Relaxed structures: NiAl2

Films of NiAl2 with (100) faces were cut to different thicknesses. Each has the bulk's composition, and bare surfaces. Indices refer to the conventional cell of the ordered crystal (C2/m). On the cubic axes of the simpler crystal in which Al and Ni aren't told apart, (100) is of the type {111}. The in-plane lattice was held at the bulk's, and all atoms relaxed.

The (100) surface of NiAl2 (C2/m), 19.3 Å film, relaxed in r2SCAN (VASP):
18
Lattice="4.4599 0 0 0 2.7792 0 0 0 30.269" pbc="T T F"
Al 1.925 0 6.335
Ni 4.162 1.39 6.763
Al 0.438 0 8.713
Al 2.65 1.39 8.655
Ni 1.179 1.39 10.737
Al 3.319 0 10.912
Al 0.067 1.39 12.914
Ni 2.224 0 13.104
Al 0.789 0 15.134
Al 3.019 1.39 15.134
Ni 3.815 0 17.165
Al 1.512 1.39 17.355
Al 2.72 0 19.357
Ni 0.4 1.39 19.532
Al 1.141 0 21.556
Al 3.389 1.39 21.614
Ni 1.877 1.39 23.506
Al 4.114 0 23.934

The (100) surface of NiAl2 (C2/m), 19.3 Å film, relaxed in PBEsol (VASP):
18
Lattice="4.4537 0 0 0 2.7984 0 0 0 30.269" pbc="T T F"
Al 1.936 0 6.325
Ni 4.164 1.399 6.764
Al 0.439 0 8.711
Al 2.647 1.399 8.653
Ni 1.178 1.399 10.733
Al 3.307 0 10.915
Al 0.07 1.399 12.911
Ni 2.216 0 13.104
Al 0.788 0 15.134
Al 3.015 1.399 15.134
Ni 3.814 0 17.165
Al 1.507 1.399 17.358
Al 2.724 0 19.354
Ni 0.399 1.399 19.536
Al 1.138 0 21.558
Al 3.384 1.399 21.616
Ni 1.867 1.399 23.505
Al 4.095 0 23.944
